Magnetic moments of Gd2IrZn3 (P63/mmc)

The starting structure is that of Eu2IrGa3 (P63/mmc), with Eu replaced by Gd, and Ga replaced by Zn.

Method
VASP relaxed the atoms and the lattice in PBE+U, with PBE PAW potentials (Zn, Gd, Ir), a 520 eV cutoff, Gaussian smearing of 0.1 eV, U = 6 eV on Gd f and 6×6×3 k-points along the computed cell's own vectors. The spins are collinear and spin–orbit coupling is left out, so no moment has an orbital part. An atom's moment is the part within a sphere round it, so the atoms' moments needn't add up to the cell's. In a test, a search of spin orders like the one below ended with antiparallel spins for three in four known antiferromagnets, and with parallel ones for seven in eight ferromagnets.

Computing times, on virtual CPUs of a shared server
Method | k-points | Work | Runs | Total CPU time
PBE+U (VASP) | 6×6×3 | 1 cell of 12 atoms, relaxed | 5 | 11 h
A total includes any relaxation, mostly from another method's geometry, and further runs for band edges, spin states, other properties or references, whose cells and meshes can differ.

The PBE+U formation energy is against the pure elements, each relaxed by the same method, and has no fitted corrections. In a test on known compounds, such values lay typically 0.05 eV per atom from measured enthalpies, and over 0.18 in one case of ten. It doesn't show whether the crystal is stable against other compounds.

Results
Property | Method and value
Net spin moment of the 12-atom cell | PBE+U gives 29.77 μB
Formation energy | PBE+U gives −0.479 eV/atom
Volume | PBE+U gives 19.01 Å³ per atom

In PBE+U the state given has parallel spins, and no gap or one of under 0.1 eV. Its spins started with sizes of 7 μB on Gd. The crystal was first relaxed from a start with parallel spins, and two other patterns of signs were then tried at that geometry. The first state is the one given. The nearest other had antiparallel spins that cancel, and lay 6 meV per atom of Gd above it. So small a difference leaves the true order open. The relaxation kept the symmetry of the atoms and their starting spins. Any distortions of under 0.02 Å were then averaged out.

Structure
The crystal is hexagonal (P63/mmc). Its 12-atom cell in JSON:
{"lattice_angstrom": [[5.3982, 0.0, 0.0], [-2.6991, 4.675, 0.0], [0.0, 0.0, 9.041]], "species": ["Zn", "Zn", "Zn", "Zn", "Zn", "Zn", "Gd", "Gd", "Gd", "Gd", "Ir", "Ir"], "fractional": [[0.8361, 0.6723, 0.25], [0.8361, 0.1639, 0.25], [0.1639, 0.8361, 0.75], [0.3277, 0.1639, 0.25], [0.6723, 0.8361, 0.75], [0.1639, 0.3277, 0.75], [0.3333, 0.6667, 0.4483], [0.6667, 0.3333, 0.9483], [0.3333, 0.6667, 0.0517], [0.6667, 0.3333, 0.5517], [0.0, 0.0, 0.0], [0.0, 0.0, 0.5]]}

Spin moments in μB, in the same order of atoms:
PBE+U: 0.01 0.01 0.01 0.01 0.01 0.01 7.00 7.00 7.00 7.00 −0.08 −0.08